Crystal record: InB4P4Sb (I-4)

This crystal was built from GaB4P4Sb (I-4; itself made from BP by substitution) by replacing Ga by In.

We optimised the atoms and lattice with plane-wave r2SCAN in our DFT code, keeping the symmetry. We then ran the hybrid HSE06 (our DFT code) on the result. For comparison we relaxed it with PBEsol (our DFT code).

Computing times, on virtual CPUs of a shared AMD EPYC server
Method | k-points | One run
r2SCAN (our DFT code) | 6×6×6 | 42 s on 1 CPU
PBEsol (our DFT code) | 6×6×6 | 44 s on 1 CPU
LAK (VASP) | 6×6×6 | not given
HLE17 (VASP) | 6×6×6 | not given
HSE06 (our DFT code) | 4×4×4 | 62 s on 1 CPU
HISS (our DFT code) | 4×4×4 | 69 s on 1 CPU
One run is the wall time to compute the 10-atom cell from scratch, at fixed geometry with those k-points, plus any analysis of its bands, orbitals and charges, which differs between methods.

Spin-orbit coupling is left out of the properties listed below, though the crystal holds Sb. The formation energy's elemental references include orthorhombic P. For the thermal conductivity, force constants were fitted to randomly displaced supercells, with k-meshes of their own, for the phonons' Boltzmann equation with three-phonon, four-phonon and isotope scattering. The crystal is perfect, ordered and at its 0 K volume, and conduction and scattering by electrons are left out. With r2SCAN or PBEsol, half of about 90 measured crystals came within a fifth and nine in ten within a factor of 2, not counting the softest and most anharmonic, for which no value is given. A random alloy can conduct several times less than an ordered one, and tens of times less if its masses differ widely. A learned potential lacks long-range dipole forces, and is typically 10 to 25% from DFT.

Tetragonal, I-4 (No. 82), with a = 7.766 Å, c = 4.990 Å
B 8g (0.109, 0.707, 0.034)
P 8g (0.115, 0.222, 0.198)
In 2b (0, 0, 1/2)
Sb 2d (1/2, 0, 1/4)

At 0 K, r2SCAN finds no imaginary vibration at the zone centre.

Property | r2SCAN | HSE06 | PBEsol
Band gap (eV) | 1.25 | 1.70 | 0.99
Formation energy (eV/atom) | −0.123 | n/a | −0.081
Volume per atom (Å³) | 15.05 | n/a | 14.80
Mean lattice thermal conductivity at 300 K (W/(m K)) | 49.7 | n/a | 51.0

In r2SCAN the gap is indirect; the valence edge is mainly P p and B p.